Relaxed structures: ZnCdGe2P4

In ZnCdGe2P4, one Cd atom in 4 was replaced by In, Au or Pb. All runs used one cell of 32 atoms, in which the atoms and the lattice relaxed.

In substituting for Cd in ZnCdGe2P4 (I-4), 1 in 4, relaxed in PBEsol (GPAW):
{"group": "I-4", "cell": {"a": 7.908, "c": 21.688}, "sites": [["Cd", "2a", 0, 0, 0], ["Cd", "2b", 0, 0, 0.5], ["Cd", "2c", 0, 0.5, 0.25], ["Ge", "4e", 0, 0, 0.2522], ["Ge", "4f", 0, 0.5, 0.001], ["Ge", "8g", 0.2481, 0.7518, 0.3759], ["In", "2d", 0, 0.5, 0.75], ["P", "8g", 0.0001, 0.762, 0.3156], ["P", "8g", 0.0002, 0.7663, 0.8155], ["P", "8g", 0.0004, 0.7358, 0.5644], ["P", "8g", 0.0006, 0.2618, 0.0654], ["Zn", "8g", 0.2487, 0.2492, 0.3756]]}

Au substituting for Cd in ZnCdGe2P4 (I-4), 1 in 4, relaxed in PBEsol (GPAW) (doubtful):
{"group": "I-4", "cell": {"a": 7.813, "c": 21.769}, "sites": [["Au", "2d", 0, 0.5, 0.75], ["Cd", "2a", 0, 0, 0], ["Cd", "2b", 0, 0, 0.5], ["Cd", "2c", 0, 0.5, 0.25], ["Ge", "4e", 0, 0, 0.2502], ["Ge", "4f", 0, 0.5, 0.0006], ["Ge", "8g", 0.2462, 0.7483, 0.8743], ["P", "8g", 0.0005, 0.2636, 0.565], ["P", "8g", 0.0017, 0.262, 0.0656], ["P", "8g", 0.0017, 0.2457, 0.8128], ["P", "8g", 0.0028, 0.7631, 0.3152], ["Zn", "8g", 0.2498, 0.2501, 0.8745]]}
